Relaxed structures: CdSiPCl

In CdSiPCl, every P atom was replaced by As or Sb. Each began in the structure of CdSiPCl, and the atoms and the lattice relaxed within its symmetry.

CdSiPCl (P3m1), unstable to distortion according to a learned potential, relaxed in rev-vdW-DF2 (VASP):
{"group": "P3m1", "cell": {"a": 4.043, "c": 13.588}, "sites": [["Cd", "1c", "2/3", "1/3", 0.6755], ["Cd", "1c", "2/3", "1/3", 0.8745], ["Cl", "1b", "1/3", "2/3", 0.5688], ["Cl", "1c", "2/3", "1/3", 0.1346], ["P", "1b", "1/3", "2/3", 0.955], ["P", "1c", "2/3", "1/3", 0.3719], ["Si", "1b", "1/3", "2/3", 0.1131], ["Si", "1b", "1/3", "2/3", 0.3065]]}

CdSiAsCl (P3m1), held on the lattice of CdSiPCl, relaxed in rev-vdW-DF2 (VASP):
{"group": "P3m1", "cell": {"a": 4.043, "c": 13.591}, "sites": [["As", "1b", "1/3", "2/3", 0.9545], ["As", "1c", "2/3", "1/3", 0.3801], ["Cd", "1c", "2/3", "1/3", 0.6704], ["Cd", "1c", "2/3", "1/3", 0.8661], ["Cl", "1b", "1/3", "2/3", 0.5659], ["Cl", "1c", "2/3", "1/3", 0.1342], ["Si", "1b", "1/3", "2/3", 0.1221], ["Si", "1b", "1/3", "2/3", 0.3068]]}
